Relaxed structures: Cd3Hg2S4Te

In Cd3Hg2S4Te, every Cd atom was replaced by Mg, Zn or Pb. Each began in the structure of Cd3Hg2S4Te, and the atoms and the lattice relaxed within its symmetry.

Cd3Hg2S4Te (Imm2), relaxed in PBEsol (VASP):
{"group": "Imm2", "cell": {"a": 4.248, "b": 4.248, "c": 29.677}, "sites": [["Cd", "2b", 0, 0.5, 0.0005], ["Cd", "2b", 0, 0.5, 0.5943], ["Cd", "2b", 0, 0.5, 0.8101], ["Hg", "2b", 0, 0.5, 0.1899], ["Hg", "2b", 0, 0.5, 0.4057], ["S", "2a", 0, 0, 0.1413], ["S", "2a", 0, 0, 0.3572], ["S", "2a", 0, 0, 0.5474], ["S", "2a", 0, 0, 0.9536], ["Te", "2a", 0, 0, 0.7501]]}

Mg3Hg2S4Te (Imm2), relaxed in r2SCAN (VASP):
{"group": "Imm2", "cell": {"a": 4.224, "b": 4.225, "c": 28.817}, "sites": [["Hg", "2b", 0, 0.5, 0.592], ["Hg", "2b", 0, 0.5, 0.8123], ["Mg", "2b", 0, 0.5, 0.1884], ["Mg", "2b", 0, 0.5, 0.408], ["Mg", "2b", 0, 0.5, 0.997], ["S", "2a", 0, 0, 0.1442], ["S", "2a", 0, 0, 0.3645], ["S", "2a", 0, 0, 0.5413], ["S", "2a", 0, 0, 0.953], ["Te", "2a", 0, 0, 0.7492]]}

Pb3Hg2S4Te (Imm2), unstable to distortion according to a learned potential, relaxed in r2SCAN (VASP):
{"group": "Imm2", "cell": {"a": 4.406, "b": 4.726, "c": 32.247}, "sites": [["Hg", "2b", 0, 0.5, 0.5972], ["Hg", "2b", 0, 0.5, 0.8057], ["Pb", "2b", 0, 0.5, 0.0047], ["Pb", "2b", 0, 0.5, 0.188], ["Pb", "2b", 0, 0.5, 0.3985], ["S", "2a", 0, 0, 0.1382], ["S", "2a", 0, 0, 0.3485], ["S", "2a", 0, 0, 0.5596], ["S", "2a", 0, 0, 0.9538], ["Te", "2a", 0, 0, 0.756]]}

Pb3Hg2S4Te (Imm2), held on the lattice of Cd3Hg2S4Te, relaxed in HSE06 (VASP):
{"group": "Imm2", "cell": {"a": 4.279, "b": 4.287, "c": 29.961}, "sites": [["Hg", "2b", 0, 0.5, 0.5974], ["Hg", "2b", 0, 0.5, 0.8082], ["Pb", "2b", 0, 0.5, 0.0059], ["Pb", "2b", 0, 0.5, 0.1885], ["Pb", "2b", 0, 0.5, 0.3998], ["S", "2a", 0, 0, 0.1362], ["S", "2a", 0, 0, 0.3473], ["S", "2a", 0, 0, 0.5586], ["S", "2a", 0, 0, 0.953], ["Te", "2a", 0, 0, 0.7552]]}

Pb3Hg2S4Te (Imm2), held on the lattice of Cd3Hg2S4Te, relaxed in PBEsol (VASP):
{"group": "Imm2", "cell": {"a": 4.249, "b": 4.25, "c": 29.651}, "sites": [["Hg", "2a", 0, 0, 0.1912], ["Hg", "2a", 0, 0, 0.4026], ["Pb", "2a", 0, 0, 0.6001], ["Pb", "2a", 0, 0, 0.8118], ["Pb", "2a", 0, 0, 0.994], ["S", "2b", 0, 0.5, 0.1526], ["S", "2b", 0, 0.5, 0.3642], ["S", "2b", 0, 0.5, 0.547], ["S", "2b", 0, 0.5, 0.9414], ["Te", "2b", 0, 0.5, 0.7449]]}

Pb3Hg2S4Te (Imm2), held on the lattice of Cd3Hg2S4Te, relaxed in r2SCAN (VASP):
{"group": "Imm2", "cell": {"a": 4.293, "b": 4.296, "c": 29.802}, "sites": [["Hg", "2a", 0, 0, 0.5973], ["Hg", "2a", 0, 0, 0.8086], ["Pb", "2a", 0, 0, 0.0061], ["Pb", "2a", 0, 0, 0.1881], ["Pb", "2a", 0, 0, 0.3999], ["S", "2b", 0, 0.5, 0.1357], ["S", "2b", 0, 0.5, 0.3474], ["S", "2b", 0, 0.5, 0.5587], ["S", "2b", 0, 0.5, 0.9531], ["Te", "2b", 0, 0.5, 0.7551]]}
